Relaxed structures: Pb3SnTe4

In Pb3SnTe4, one Pb atom in 12 (site 2 of 2) was replaced by Sb or Au. All runs used one cell of 32 atoms, in which the atoms and the lattice relaxed.

Pb3SnTe4 (P4/mmm), relaxed in PBEsol (GPAW):
{"group": "P4/mmm", "cell": {"a": 4.52, "c": 12.79}, "sites": [["Pb", "1b", 0, 0, 0.5], ["Pb", "2h", 0.5, 0.5, 0.2493], ["Sn", "1a", 0, 0, 0], ["Te", "1c", 0.5, 0.5, 0], ["Te", "1d", 0.5, 0.5, 0.5], ["Te", "2g", 0, 0, 0.2466]]}

Sb substituting for Pb (site 2 of 2) in Pb3SnTe4 (P4/mmm), 1 in 12, relaxed in PBEsol (GPAW):
32
Lattice="0 9.018 0.0006 -9.0171 0 0 4.5086 4.5099 12.7714" pbc="T T T"
Sn 0 0.02 0.011
Te -4.509 4.504 3.121
Te 0 4.504 3.147
Te -4.509 9.013 3.148
Pb -6.76 2.256 3.161
Pb -2.257 2.256 3.161
Pb -6.762 6.762 3.164
Pb -2.255 6.762 3.164
Te 0 9.014 3.226
Pb -4.509 4.512 6.373
Pb 0 4.512 6.378
Te -2.203 6.812 6.38
Te 2.203 6.812 6.38
Pb -4.509 9.019 6.378
Sb 0 9.025 6.375
Te -2.199 11.214 6.381
Te 2.199 11.214 6.381
Te 0 9.013 9.535
Te -4.509 4.504 9.637
Te 0 4.504 9.614
Pb -2.255 6.763 9.593
Pb 2.255 6.763 9.593
Te -4.509 9.013 9.614
Pb -2.256 11.274 9.595
Pb 2.256 11.274 9.595
Sn 0 9.039 12.74
Sn 0 4.528 12.764
Te -2.255 6.757 12.764
Te 2.255 6.757 12.764
Sn -4.509 9.037 12.764
Te -2.254 11.266 12.766
Te 2.254 11.266 12.766

Au substituting for Pb (site 2 of 2) in Pb3SnTe4 (P4/mmm), 1 in 12, relaxed in PBEsol (GPAW):
{"group": "I4/mmm", "cell": {"a": 8.944, "c": 25.584}, "sites": [["Au", "2a", 0, 0, 0], ["Pb", "2b", 0, 0, 0.5], ["Pb", "4c", 0, 0.5, 0], ["Pb", "16m", 0.2499, 0.2499, 0.1246], ["Sn", "4d", 0, 0.5, 0.25], ["Sn", "4e", 0, 0, 0.2469], ["Te", "4e", 0, 0, 0.1279], ["Te", "4e", 0, 0, 0.3749], ["Te", "8f", 0.25, 0.25, 0.25], ["Te", "8g", 0, 0.5, 0.1265], ["Te", "8h", 0.2292, 0.2292, 0]]}
